Relaxed structures: Bi4As2Se3

In Bi4As2Se3, every As atom was replaced by P or Sb. Each began in the structure of Bi4As2Se3, and the atoms and the lattice relaxed within its symmetry.

Bi4As2Se3 (P-3m1), relaxed in rev-vdW-DF2 (Quantum ESPRESSO):
{"group": "P-3m1", "cell": {"a": 4.202, "c": 16.571}, "sites": [["As", "2d", "1/3", "2/3", 0.7871], ["Bi", "2c", 0, 0, 0.3306], ["Bi", "2d", "1/3", "2/3", 0.1163], ["Se", "1a", 0, 0, 0], ["Se", "2d", "1/3", "2/3", 0.4244]]}

Bi4P2Se3 (P-3m1), relaxed in rev-vdW-DF2 (Quantum ESPRESSO):
{"group": "P-3m1", "cell": {"a": 4.137, "c": 16.487}, "sites": [["Bi", "2c", 0, 0, 0.3249], ["Bi", "2d", "1/3", "2/3", 0.1188], ["P", "2d", "1/3", "2/3", 0.789], ["Se", "1a", 0, 0, 0], ["Se", "2d", "1/3", "2/3", 0.4212]]}

Bi4P2Se3 (P-3m1), relaxed in r2SCAN+D3(BJ) (VASP):
{"group": "P-3m1", "cell": {"a": 4.11, "c": 16.597}, "sites": [["Bi", "2c", 0, 0, 0.3217], ["Bi", "2d", "1/3", "2/3", 0.1177], ["P", "2d", "1/3", "2/3", 0.7917], ["Se", "1a", 0, 0, 0], ["Se", "2d", "1/3", "2/3", 0.4159]]}

Bi4Sb2Se3 (P-3m1), relaxed in rev-vdW-DF2 (Quantum ESPRESSO):
{"group": "P-3m1", "cell": {"a": 4.327, "c": 16.781}, "sites": [["Bi", "2c", 0, 0, 0.342], ["Bi", "2d", "1/3", "2/3", 0.1109], ["Sb", "2d", "1/3", "2/3", 0.7836], ["Se", "1a", 0, 0, 0], ["Se", "2d", "1/3", "2/3", 0.43]]}

Bi4Sb2Se3 (P-3m1), relaxed in r2SCAN+D3(BJ) (VASP):
{"group": "P-3m1", "cell": {"a": 4.299, "c": 16.914}, "sites": [["Bi", "2c", 0, 0, 0.3381], ["Bi", "2d", "1/3", "2/3", 0.1102], ["Sb", "2d", "1/3", "2/3", 0.7864], ["Se", "1a", 0, 0, 0], ["Se", "2d", "1/3", "2/3", 0.4239]]}

Bi4P2Se3 (P-3m1), held on the lattice of Bi4As2Se3, relaxed in HSE06+D3 (VASP):
{"group": "P-3m1", "cell": {"a": 4.156, "c": 16.748}, "sites": [["Bi", "2c", 0, 0, 0.3164], ["Bi", "2d", "1/3", "2/3", 0.1157], ["P", "2d", "1/3", "2/3", 0.7962], ["Se", "1a", 0, 0, 0], ["Se", "2d", "1/3", "2/3", 0.4071]]}

Bi4P2Se3 (P-3m1), held on the lattice of Bi4As2Se3, relaxed in rev-vdW-DF2 (Quantum ESPRESSO):
{"group": "P-3m1", "cell": {"a": 4.202, "c": 16.571}, "sites": [["Bi", "2c", 0, 0, 0.3222], ["Bi", "2d", "1/3", "2/3", 0.1178], ["P", "2d", "1/3", "2/3", 0.7915], ["Se", "1a", 0, 0, 0], ["Se", "2d", "1/3", "2/3", 0.4164]]}

Bi4P2Se3 (P-3m1), held on the lattice of Bi4As2Se3, relaxed in r2SCAN+D3(BJ) (VASP):
{"group": "P-3m1", "cell": {"a": 4.171, "c": 16.69}, "sites": [["Bi", "2c", 0, 0, 0.3187], ["Bi", "2d", "1/3", "2/3", 0.1165], ["P", "2d", "1/3", "2/3", 0.7944], ["Se", "1a", 0, 0, 0], ["Se", "2d", "1/3", "2/3", 0.4108]]}
